Relaxed structures: Si3GeSn2

Films of Si3GeSn2 with (11-20) faces were cut to different thicknesses. Hydrogen caps every broken bond. The in-plane lattice was held at the bulk's, and all atoms relaxed.

Si3GeSn2 (P3m1), relaxed in PBE (VASP):
{"group": "P3m1", "cell": {"a": 4.188, "c": 10.227}, "sites": [["Ge", "1a", 0, 0, 0.4919], ["Si", "1a", 0, 0, 0.7294], ["Si", "1c", "2/3", "1/3", 0.1897], ["Si", "1c", "2/3", "1/3", 0.4203], ["Sn", "1b", "1/3", "2/3", 0.0992], ["Sn", "1b", "1/3", "2/3", 0.8195]]}

The (11-20) surface of Si3GeSn2 (P3m1), 4.2 Å film, hydrogen-capped, relaxed in PBE (VASP):
24
Lattice="10.2274 0 0 0 7.2537 0 0 0 17.9262" pbc="T T F"
H 2.404 0.403 6.453
H 8.652 2.02 6.456
H 5.715 3.042 6.748
H 2.309 4.425 6.76
H 8.782 5.247 6.759
H 5.395 6.591 6.779
Sn 1.831 1.224 7.868
Sn 9.228 1.197 7.868
Si 2.761 3.644 7.962
Si 5.956 5.978 8.032
Si 8.305 6.026 7.953
Ge 5.165 3.683 8.05
Ge 5.165 0.057 9.876
Si 5.956 2.351 9.894
Si 2.761 0.017 9.964
Si 8.305 2.399 9.974
Sn 9.228 4.824 10.058
Sn 1.831 4.851 10.059
H 5.395 2.964 11.147
H 2.309 0.798 11.166
H 8.782 1.62 11.167
H 5.715 6.669 11.178
H 2.404 4.03 11.473
H 8.652 5.646 11.47

The (11-20) surface of Si3GeSn2 (P3m1), 6.3 Å film, hydrogen-capped, relaxed in PBE (VASP):
30
Lattice="10.2274 0 0 0 7.2537 0 0 0 20.0201" pbc="T T F"
H 2.402 0.342 6.481
H 8.668 2.074 6.481
H 2.378 4.385 6.687
H 8.702 5.281 6.687
H 5.797 3.045 6.813
H 5.308 6.602 6.853
Sn 1.841 1.21 7.876
Sn 9.227 1.203 7.875
Si 2.788 3.624 7.917
Si 8.27 6.044 7.908
Ge 5.189 3.671 8.099
Si 5.926 6 8.086
Si 2.74 0.021 10.01
Ge 5.171 0.031 10.01
Si 5.965 2.386 10.01
Si 8.328 2.393 10.01
Sn 1.837 4.835 10.01
Sn 9.215 4.841 10.01
Ge 5.189 3.671 11.921
Si 5.926 6 11.934
Sn 1.841 1.21 12.144
Sn 9.227 1.203 12.146
Si 2.788 3.624 12.103
Si 8.27 6.044 12.112
H 5.797 3.045 13.207
H 5.308 6.602 13.167
H 2.378 4.385 13.333
H 8.702 5.281 13.333
H 2.402 0.342 13.539
H 8.668 2.074 13.539

The (11-20) surface of Si3GeSn2 (P3m1), 8.4 Å film, hydrogen-capped, relaxed in PBE (VASP):
36
Lattice="10.2274 0 0 0 7.2537 0 0 0 22.1141" pbc="T T F"
H 2.387 0.342 6.451
H 8.681 2.072 6.451
H 2.402 4.384 6.673
H 8.673 5.282 6.672
H 5.838 3.038 6.875
H 5.27 6.61 6.915
Sn 1.845 1.205 7.858
Sn 9.222 1.207 7.856
Si 2.796 3.616 7.904
Si 8.26 6.052 7.896
Ge 5.19 3.67 8.14
Si 5.923 6.001 8.128
Si 2.749 0.013 9.993
Si 8.314 2.402 9.99
Sn 1.841 4.83 9.993
Sn 9.218 4.842 9.991
Ge 5.182 0.02 10.071
Si 5.952 2.4 10.067
Ge 5.182 3.646 12.044
Si 5.952 6.026 12.047
Sn 1.841 1.204 12.121
Sn 9.218 1.215 12.123
Si 2.749 3.64 12.121
Si 8.314 6.029 12.124
Ge 5.19 0.044 13.974
Si 5.923 2.375 13.987
Si 8.26 2.425 14.218
Si 2.796 7.243 14.21
Sn 1.845 4.832 14.256
Sn 9.222 4.834 14.258
H 5.27 2.983 15.199
H 5.838 6.665 15.239
H 2.402 0.757 15.441
H 8.673 1.655 15.442
H 2.387 3.969 15.663
H 8.681 5.699 15.663
